Computed properties of Fe2AsI (P-6m2)

This crystal was derived from Fe2AsBr (P-6m2; itself made from FeSe by substitution) by replacing Br by I.

PBEsol: plane-wave DFT (VASP), gave the structure
PET-OMat-S: machine-learned potential, relaxed for itself
r2SCAN+rVV10: meta-GGA DFT (VASP), at the PBEsol geometry

Computing times, on virtual CPUs of a shared server
Method | k-points | One run
PBEsol (VASP) | 12×12×7 | 2.1 min on 1 CPU
r2SCAN+rVV10 (VASP) | 12×12×7 | 3.7 min on 2 CPUs
PET-OMat-S | n/a | under 1 s on 1 CPU
One run is the wall time to compute the 4-atom cell from scratch, at fixed geometry with those k-points, plus any analysis of its bands, orbitals and charges, which differs between methods.

The density of states is a broadened average over interpolated bands, and can be 20% or more from the value at the Fermi level itself. The formation energy's elemental references include the I2 molecule. The Fermi velocity is from interpolated bands, which at times puts it 10 to 20% too low. Bulk Fe2AsI was computed with parallel spins. At its relaxed geometry under PBEsol, the lower of two antiparallel starts ends about 185 meV per magnetic atom higher, and no other order was tried.

Property | Method and value
Formation energy (eV/atom) | PBEsol gives 0.142, PET-OMat-S gives 0.178
Spin moment per atom (μB) | PBEsol gives 0.96, r2SCAN+rVV10 gives 1.33
Volume per atom (Å³) | PBEsol gives 17.61, PET-OMat-S gives 19.14
Bulk modulus (GPa) | PET-OMat-S gives 45
Density of states at E_F (states/eV per atom) | PBEsol gives 1.02, r2SCAN+rVV10 gives 1.02
Mean Fermi velocity (10⁵ m/s) | PBEsol gives 2.1, r2SCAN+rVV10 gives 2.4

It has no band gap in PBEsol, and the states at the Fermi level are mainly Fe d.

At 0 K, PET-OMat-S finds no imaginary vibration in a supercell of 32 atoms. In PBEsol it is unstable against its elements.

Hexagonal, P-6m2 (No. 187), with a = 3.728 Å, c = 5.850 Å
Fe 2g (0, 0, 0.310)
As 1f (2/3, 1/3, 1/2)
I 1c (1/3, 2/3, 0)